Relaxed structures: BaRh2B2

One point defect at a time was put into BaRh2B2: B vacancy; Rh vacancy; H interstitial. The perfect cell has 25 atoms. Its lattice was held, and the atoms relaxed.

A neutral B vacancy in BaRh2B2 (I4/mmm), 25-atom cell, relaxed in r2SCAN:
{"group": "I4", "cell": {"a": 8.745, "c": 11.434}, "sites": [["B", "2a", 0, 0, 0.4849], ["B", "8c", 0.0978, 0.2961, 0.9867], ["B", "8c", 0.103, 0.301, 0.6129], ["Ba", "2a", 0, 0, 0.802], ["Ba", "8c", 0.1026, 0.3001, 0.3005], ["Rh", "4b", 0, 0.5, 0.0492], ["Rh", "8c", 0.0969, 0.7991, 0.5491], ["Rh", "8c", 0.1029, 0.7974, 0.0496]]}

A neutral B vacancy in BaRh2B2 (I4/mmm), 25-atom cell, relaxed in PBEsol:
{"group": "I4", "cell": {"a": 8.685, "c": 11.248}, "sites": [["B", "2a", 0, 0, 0.4839], ["B", "8c", 0.098, 0.2965, 0.9838], ["B", "8c", 0.1032, 0.3013, 0.6153], ["Ba", "2a", 0, 0, 0.8017], ["Ba", "8c", 0.1025, 0.2998, 0.3008], ["Rh", "4b", 0, 0.5, 0.0494], ["Rh", "8c", 0.0974, 0.7989, 0.5495], ["Rh", "8c", 0.1021, 0.7987, 0.0496]]}

A neutral Rh vacancy in BaRh2B2 (I4/mmm), 25-atom cell, relaxed in r2SCAN:
{"group": "I-4", "cell": {"a": 8.745, "c": 11.434}, "sites": [["B", "4f", 0, 0.5, 0.0717], ["B", "8g", 0.095, 0.7983, 0.9322], ["B", "8g", 0.0972, 0.8076, 0.5468], ["Ba", "2d", 0, 0.5, 0.75], ["Ba", "8g", 0.0977, 0.804, 0.2539], ["Rh", "2a", 0, 0, 0], ["Rh", "8g", 0.0988, 0.3007, 0.4996], ["Rh", "8g", 0.1021, 0.2987, 0.0063]]}

A neutral Rh vacancy in BaRh2B2 (I4/mmm), 25-atom cell, relaxed in PBEsol:
{"group": "I-4", "cell": {"a": 8.685, "c": 11.248}, "sites": [["B", "4f", 0, 0.5, 0.0744], ["B", "8g", 0.0948, 0.7983, 0.9302], ["B", "8g", 0.0961, 0.8097, 0.5468], ["Ba", "2d", 0, 0.5, 0.75], ["Ba", "8g", 0.0977, 0.8038, 0.2534], ["Rh", "2a", 0, 0, 0], ["Rh", "8g", 0.099, 0.3014, 0.4995], ["Rh", "8g", 0.1025, 0.2988, 0.0062]]}

A neutral H interstitial in BaRh2B2 (I4/mmm), 25-atom cell, relaxed in r2SCAN:
{"group": "I4", "cell": {"a": 8.745, "c": 11.434}, "sites": [["B", "2a", 0, 0, 0.0668], ["B", "2a", 0, 0, 0.71], ["B", "8c", 0.0985, 0.2979, 0.2187], ["B", "8c", 0.1009, 0.3015, 0.5854], ["Ba", "2a", 0, 0, 0.4007], ["Ba", "8c", 0.0993, 0.2975, 0.9009], ["H", "2a", 0, 0, 0.9534], ["Rh", "4b", 0, 0.5, 0.1521], ["Rh", "8c", 0.1003, 0.7991, 0.6505], ["Rh", "8c", 0.1003, 0.7998, 0.1491]]}

A neutral H interstitial in BaRh2B2 (I4/mmm), 25-atom cell, relaxed in PBEsol:
{"group": "I4", "cell": {"a": 8.685, "c": 11.248}, "sites": [["B", "2a", 0, 0, 0.0654], ["B", "2a", 0, 0, 0.7142], ["B", "8c", 0.0988, 0.298, 0.2205], ["B", "8c", 0.1006, 0.3012, 0.5832], ["Ba", "2a", 0, 0, 0.4012], ["Ba", "8c", 0.0993, 0.2972, 0.9011], ["H", "2a", 0, 0, 0.9485], ["Rh", "4b", 0, 0.5, 0.1523], ["Rh", "8c", 0.1001, 0.8, 0.1492], ["Rh", "8c", 0.1003, 0.7993, 0.6511]]}
